Relaxed structures: Sc2Ir

In Sc2Ir, one Sc atom in 16 (6-fold site) was replaced by Ti, Hf or W. All runs used one cell of 24 atoms, in which the atoms and the lattice relaxed.

Sc2Ir (Fd-3m), relaxed in TM (VASP):
{"group": "Fd-3m", "origin": 2, "cell": {"a": 12.24}, "sites": [["Ir", "32e", 0.0359, 0.0359, 0.2141], ["Sc", "16c", 0, 0, 0], ["Sc", "48f", 0.0635, 0.375, 0.875]]}

Sc2Ir (Fd-3m), relaxed in HISS (our DFT code):
{"group": "Fd-3m", "origin": 2, "cell": {"a": 12.259}, "sites": [["Ir", "32e", 0.0356, 0.0356, 0.2144], ["Sc", "16c", 0, 0, 0], ["Sc", "48f", 0.0631, 0.375, 0.875]]}

Ti substituting for Sc (6-fold site) in Sc2Ir (Fd-3m), 1 in 16, relaxed in r2SCAN (our DFT code):
{"group": "R-3m", "cell": {"a": 8.626, "c": 21.28}, "sites": [["Ir", "6c", 0, 0, 0.2145], ["Ir", "18h", 0.1005, 0.5502, 0.7587], ["Sc", "9d", 0, 0.5, 0.5], ["Sc", "18h", 0.0795, 0.5398, 0.3546], ["Sc", "18h", 0.0819, 0.541, 0.1037], ["Ti", "3a", 0, 0, 0]]}

Ti substituting for Sc (6-fold site) in Sc2Ir (Fd-3m), 1 in 16, relaxed in PBEsol (our DFT code):
{"group": "R-3m", "cell": {"a": 8.556, "c": 21.086}, "sites": [["Ir", "6c", 0, 0, 0.2141], ["Ir", "18h", 0.1011, 0.5505, 0.759], ["Sc", "9d", 0, 0.5, 0.5], ["Sc", "18h", 0.0796, 0.5398, 0.3546], ["Sc", "18h", 0.0818, 0.5409, 0.1039], ["Ti", "3a", 0, 0, 0]]}

Ti substituting for Sc (6-fold site) in Sc2Ir (Fd-3m), 1 in 16, relaxed in TM (VASP):
{"group": "R-3m", "cell": {"a": 8.61, "c": 21.195}, "sites": [["Ir", "6c", 0, 0, 0.213], ["Ir", "18h", 0.1035, 0.5518, 0.7592], ["Sc", "9d", 0, 0.5, 0.5], ["Sc", "18h", 0.0788, 0.5394, 0.3549], ["Sc", "18h", 0.0815, 0.5407, 0.104], ["Ti", "3a", 0, 0, 0]]}

Ti substituting for Sc (6-fold site) in Sc2Ir (Fd-3m), 1 in 16, relaxed in HSE06 (our DFT code):
{"group": "R-3m", "cell": {"a": 8.621, "c": 21.26}, "sites": [["Ir", "6c", 0, 0, 0.2138], ["Ir", "18h", 0.1017, 0.5508, 0.7586], ["Sc", "9d", 0, 0.5, 0.5], ["Sc", "18h", 0.079, 0.5395, 0.3547], ["Sc", "18h", 0.0815, 0.5407, 0.1036], ["Ti", "3a", 0, 0, 0]]}

Ti substituting for Sc (6-fold site) in Sc2Ir (Fd-3m), 1 in 16, relaxed in HISS (our DFT code):
{"group": "R-3m", "cell": {"a": 8.617, "c": 21.233}, "sites": [["Ir", "6c", 0, 0, 0.2131], ["Ir", "18h", 0.1033, 0.5517, 0.7587], ["Sc", "9d", 0, 0.5, 0.5], ["Sc", "18h", 0.0784, 0.5392, 0.3548], ["Sc", "18h", 0.0811, 0.5405, 0.1037], ["Ti", "3a", 0, 0, 0]]}

Hf substituting for Sc (6-fold site) in Sc2Ir (Fd-3m), 1 in 16, relaxed in r2SCAN (our DFT code):
{"group": "R-3m", "cell": {"a": 8.691, "c": 21.273}, "sites": [["Hf", "3b", 0, 0, 0.5], ["Ir", "6c", 0, 0, 0.2854], ["Ir", "18h", 0.0934, 0.5467, 0.2609], ["Sc", "9e", 0, 0.5, 0], ["Sc", "18h", 0.0816, 0.5408, 0.6042], ["Sc", "18h", 0.0839, 0.5419, 0.8543]]}

Hf substituting for Sc (6-fold site) in Sc2Ir (Fd-3m), 1 in 16, relaxed in PBEsol (our DFT code):
{"group": "R-3m", "cell": {"a": 8.621, "c": 21.087}, "sites": [["Hf", "3b", 0, 0, 0.5], ["Ir", "6c", 0, 0, 0.2858], ["Ir", "18h", 0.094, 0.547, 0.2613], ["Sc", "9e", 0, 0.5, 0], ["Sc", "18h", 0.0814, 0.5407, 0.6044], ["Sc", "18h", 0.084, 0.542, 0.8543]]}

Hf substituting for Sc (6-fold site) in Sc2Ir (Fd-3m), 1 in 16, relaxed in TM (VASP):
{"group": "R-3m", "cell": {"a": 8.664, "c": 21.207}, "sites": [["Hf", "3b", 0, 0, 0.5], ["Ir", "6c", 0, 0, 0.2868], ["Ir", "18h", 0.0978, 0.5489, 0.2613], ["Sc", "9e", 0, 0.5, 0], ["Sc", "18h", 0.0816, 0.5408, 0.6044], ["Sc", "18h", 0.0835, 0.5418, 0.8544]]}

Hf substituting for Sc (6-fold site) in Sc2Ir (Fd-3m), 1 in 16, relaxed in HSE06 (our DFT code):
{"group": "R-3m", "cell": {"a": 8.684, "c": 21.281}, "sites": [["Hf", "3a", 0, 0, 0], ["Ir", "6c", 0, 0, 0.2141], ["Ir", "18h", 0.0944, 0.5472, 0.7611], ["Sc", "9d", 0, 0.5, 0.5], ["Sc", "18h", 0.0807, 0.5403, 0.104], ["Sc", "18h", 0.0839, 0.542, 0.3543]]}

Hf substituting for Sc (6-fold site) in Sc2Ir (Fd-3m), 1 in 16, relaxed in HISS (our DFT code):
{"group": "R-3m", "cell": {"a": 8.674, "c": 21.277}, "sites": [["Hf", "3a", 0, 0, 0], ["Ir", "6c", 0, 0, 0.2134], ["Ir", "18h", 0.0964, 0.5482, 0.7613], ["Sc", "9d", 0, 0.5, 0.5], ["Sc", "18h", 0.0798, 0.5399, 0.1039], ["Sc", "18h", 0.0836, 0.5418, 0.3543]]}

W substituting for Sc (6-fold site) in Sc2Ir (Fd-3m), 1 in 16, relaxed in r2SCAN (our DFT code):
{"group": "R-3m", "cell": {"a": 8.633, "c": 21.302}, "sites": [["Ir", "6c", 0, 0, 0.2126], ["Ir", "18h", 0.1035, 0.5518, 0.7584], ["Sc", "9d", 0, 0.5, 0.5], ["Sc", "18h", 0.0819, 0.541, 0.3543], ["Sc", "18h", 0.0824, 0.5412, 0.104], ["W", "3a", 0, 0, 0]]}

W substituting for Sc (6-fold site) in Sc2Ir (Fd-3m), 1 in 16, relaxed in PBEsol (our DFT code):
{"group": "R-3m", "cell": {"a": 8.561, "c": 21.141}, "sites": [["Ir", "6c", 0, 0, 0.2126], ["Ir", "18h", 0.1033, 0.5517, 0.759], ["Sc", "9d", 0, 0.5, 0.5], ["Sc", "18h", 0.0815, 0.5407, 0.3544], ["Sc", "18h", 0.0821, 0.5411, 0.1043], ["W", "3a", 0, 0, 0]]}

W substituting for Sc (6-fold site) in Sc2Ir (Fd-3m), 1 in 16, relaxed in TM (VASP):
{"group": "R-3m", "cell": {"a": 8.609, "c": 21.261}, "sites": [["Ir", "6c", 0, 0, 0.2117], ["Ir", "18h", 0.1056, 0.5528, 0.7591], ["Sc", "9d", 0, 0.5, 0.5], ["Sc", "18h", 0.0809, 0.5405, 0.3545], ["Sc", "18h", 0.0824, 0.5412, 0.1041], ["W", "3a", 0, 0, 0]]}

W substituting for Sc (6-fold site) in Sc2Ir (Fd-3m), 1 in 16, relaxed in HSE06 (our DFT code):
{"group": "R-3m", "cell": {"a": 8.628, "c": 21.267}, "sites": [["Ir", "6c", 0, 0, 0.2116], ["Ir", "18h", 0.1049, 0.5524, 0.758], ["Sc", "9d", 0, 0.5, 0.5], ["Sc", "18h", 0.082, 0.541, 0.1039], ["Sc", "18h", 0.0823, 0.5412, 0.3542], ["W", "3a", 0, 0, 0]]}

W substituting for Sc (6-fold site) in Sc2Ir (Fd-3m), 1 in 16, relaxed in HISS (our DFT code):
{"group": "R-3m", "cell": {"a": 8.632, "c": 21.206}, "sites": [["Ir", "6c", 0, 0, 0.2107], ["Ir", "18h", 0.106, 0.553, 0.7579], ["Sc", "9d", 0, 0.5, 0.5], ["Sc", "18h", 0.0806, 0.5403, 0.104], ["Sc", "18h", 0.0817, 0.5409, 0.3543], ["W", "3a", 0, 0, 0]]}
